Tetragonal RuNiGe4 from first principles

The starting structure is a calculated one from the Alexandria database (agm002297004).

How was it computed?
Our DFT code relaxed the cell in r2SCAN, with our DFT code's soft PAW datasets, plane waves to 500 eV, Gaussian smearing of 0.1 eV. A copy was also relaxed with PBEsol (our DFT code) and the machine-learned potential PET-OMat-S.

Computing times, on virtual CPUs of a shared AMD EPYC server
Method | k-points | One run
r2SCAN (our DFT code) | 7×7×7 | 73 s on 1 CPU
r2SCAN (VASP) | 7×7×7 | not given
PBEsol (our DFT code) | 7×7×7 | 48 s on 1 CPU
r2SCAN (our DFT code, second run) | 7×7×7 | 44 s on 1 CPU
HSEsol (our DFT code) | 7×7×7 | 52 s on 12 CPUs
HSE06 (our DFT code) | 7×7×7 | 61 s on 12 CPUs
PET-OMat-S | n/a | under 1 s on 1 CPU
One run is the wall time to compute the 12-atom cell from scratch, at fixed geometry with those k-points, plus any analysis of its bands, orbitals and charges, which differs between methods.

The properties listed below are for a state with no moment on Ni. The density of states is a broadened average over interpolated bands, and can be 20% or more from the value at the Fermi level itself.

Where are the atoms?
The crystal is tetragonal (I4/mcm). Its primitive cell in extended XYZ format, in Å:
12
Lattice="-2.9306 2.9306 5.2452 2.9306 -2.9306 5.2452 2.9306 2.9306 -5.2452" pbc="T T T"
Ni 0 0 0
Ni 0 0 5.245
Ge 0.895 3.826 1.329
Ge 2.035 -0.895 3.916
Ge 2.035 0.895 1.329
Ge 0.895 2.035 3.916
Ge 2.035 -0.895 6.574
Ge 0.895 3.826 -1.329
Ge 0.895 2.035 6.574
Ge 2.035 0.895 -1.329
Ru 0 0 2.623
Ru 0 0 7.868

What is known of its stability?
At 0 K, PBEsol finds no imaginary vibration at the zone centre, though PET-OMat-S finds it unstable, with imaginary vibration at the zone centre (down to 51i cm⁻¹).

What does the calculation predict?
Property | Method and value
Formation energy (eV/atom) | r2SCAN gives −0.089, PBEsol gives −0.218, PET-OMat-S gives −0.154
Bulk modulus (GPa) | PBEsol gives 151, PET-OMat-S gives 123
Density of states within 0.4 eV of E_F (states/eV per atom) | r2SCAN gives 0.39, PBEsol gives 0.41
Shear modulus (GPa) | PBEsol gives 58, PET-OMat-S gives 45

VdW-DF2 in the program VASP disagrees on the formation energy, giving 0.068 eV/atom.